Relaxed structures: IrO2

One point defect at a time was put into IrO2: O vacancy; Ir vacancy. The perfect cell has 24 atoms. Its lattice was held, and the atoms relaxed.

A neutral O vacancy in IrO2 (P42/mnm), 24-atom cell, relaxed in r2SCAN:
{"group": "Imm2", "cell": {"a": 6.346, "b": 12.648, "c": 6.346}, "sites": [["Ir", "2a", 0, 0, 0.5034], ["Ir", "2b", 0, 0.5, 0.4667], ["Ir", "4d", 0, 0.126, 0.0013], ["Ir", "4d", 0, 0.2502, 0.5019], ["Ir", "4d", 0, 0.3815, 0.0076], ["O", "2a", 0, 0, 0.1923], ["O", "2a", 0, 0, 0.8106], ["O", "2b", 0, 0.5, 0.8129], ["O", "4d", 0, 0.251, 0.8116], ["O", "4d", 0, 0.2516, 0.1937], ["O", "8e", 0.1915, 0.3751, 0.4915], ["O", "8e", 0.1922, 0.1235, 0.5062]]}

A neutral Ir vacancy in IrO2 (P42/mnm), 24-atom cell, relaxed in r2SCAN:
{"group": "Immm", "cell": {"a": 6.346, "b": 6.346, "c": 12.648}, "sites": [["Ir", "2b", 0, 0.5, 0.5], ["Ir", "4i", 0, 0, 0.1273], ["Ir", "4i", 0, 0, 0.3807], ["Ir", "4j", 0, 0.5, 0.246], ["O", "4e", 0.1895, 0, 0], ["O", "4f", 0.187, 0, 0.5], ["O", "8l", 0, 0.2946, 0.1348], ["O", "8l", 0, 0.3081, 0.3742], ["O", "8m", 0.1901, 0, 0.2527]]}
